Relaxed structures: GaAl4PSb4

Films of GaAl4PSb4 with (11-20) faces were cut to different thicknesses. Each has the bulk's composition, and bare surfaces. Indices refer to the conventional cell of the ordered crystal (R3m). The in-plane lattice was held at the bulk's, and all atoms relaxed.

The (11-20) surface of GaAl4PSb4 (R3m), 4.3 Å film, relaxed in PBEsol (VASP):
20
Lattice="17.5643 0 0 -1.0314 7.2997 0 0 0 15.1282" pbc="T T F"
Sb 11.532 0.121 6.12
Sb 14.629 3.159 6.144
Sb 7.36 4.402 6.138
Sb 0.228 6.171 6.14
P 4.313 1.658 6.681
Ga 13.787 0.91 7.257
Al 16.909 3.935 7.286
Al 9.614 5.207 7.315
Al 2.5 6.852 7.336
Al 6.441 2.256 7.405
Al 5.925 5.906 7.724
Al 17.425 0.285 7.842
Al 10.13 1.557 7.814
Al 3.016 3.202 7.793
Ga 13.272 4.56 7.872
P 3.797 5.308 8.447
Sb 7.876 0.752 8.99
Sb 0.743 2.522 8.989
Sb 11.016 3.771 9.008
Sb 14.114 6.809 8.984

The (11-20) surface of GaAl4PSb4 (R3m), 6.4 Å film, relaxed in PBEsol (VASP):
30
Lattice="17.5643 0 0 -1.0314 7.2997 0 0 0 17.2564" pbc="T T F"
Sb 11.343 0.368 6.162
Sb 14.438 3.365 6.178
Sb 7.009 4.762 6.186
Sb 0.175 6.316 6.155
P 4.144 1.76 6.586
Ga 13.833 0.894 6.879
Al 16.951 3.893 6.89
Al 9.527 5.246 6.92
Al 6.366 2.323 6.978
Al 2.607 6.806 7.098
Sb 7.845 0.855 8.628
Al 10.529 1.13 8.628
Sb 0.761 2.432 8.628
Al 3.426 2.805 8.628
Sb 10.966 3.79 8.628
Ga 13.644 4.146 8.628
P 3.726 5.314 8.628
Al 6.125 5.557 8.628
Sb 14.199 6.766 8.628
Al -0.663 7.063 8.628
Al 2.607 6.806 10.158
Al 6.366 2.323 10.279
Al 9.527 5.246 10.337
Ga 13.833 0.894 10.378
Al 16.951 3.893 10.367
P 4.144 1.76 10.671
Sb 11.343 0.368 11.094
Sb 14.438 3.365 11.079
Sb 7.009 4.762 11.071
Sb 0.175 6.316 11.102

The (11-20) surface of GaAl4PSb4 (R3m), 8.5 Å film, relaxed in PBEsol (VASP):
40
Lattice="17.5643 0 0 -1.0314 7.2997 0 0 0 19.3846" pbc="T T F"
Sb 11.283 0.385 6.071
Sb 14.49 3.36 6.111
Sb 7.023 4.717 6.095
Sb 0.208 6.303 6.09
P 4.13 1.753 6.734
Ga 13.716 0.973 6.94
Al 16.935 3.96 7.009
Al 9.469 5.318 7.001
Al 6.337 2.375 7.127
Al 2.52 6.827 7.308
Al 6.104 5.623 8.448
Al -0.837 7.192 8.391
Al 10.43 1.256 8.458
Ga 13.579 4.263 8.45
Sb 7.784 0.895 8.737
Sb 0.722 2.495 8.746
Al 3.386 2.87 8.678
Sb 10.944 3.871 8.667
P 3.734 5.348 8.716
Sb 14.073 6.863 8.669
Sb 7.268 4.545 10.648
Sb 0.206 6.145 10.639
Sb 11.46 0.221 10.717
P 4.25 1.698 10.669
Sb 14.589 3.213 10.716
Al 2.87 6.52 10.707
Ga 14.095 0.613 10.934
Al 6.62 1.973 10.937
Al 9.915 4.906 10.926
Al -0.322 3.542 10.994
Al 3.036 3.177 12.077
Al 5.821 6.025 12.258
Al 17.45 0.311 12.375
Al 9.984 1.668 12.383
Ga 13.201 4.623 12.445
P 3.615 5.403 12.651
Sb 7.539 1.067 13.289
Sb 0.724 2.653 13.295
Sb 10.767 4.034 13.313
Sb 13.974 7.01 13.273
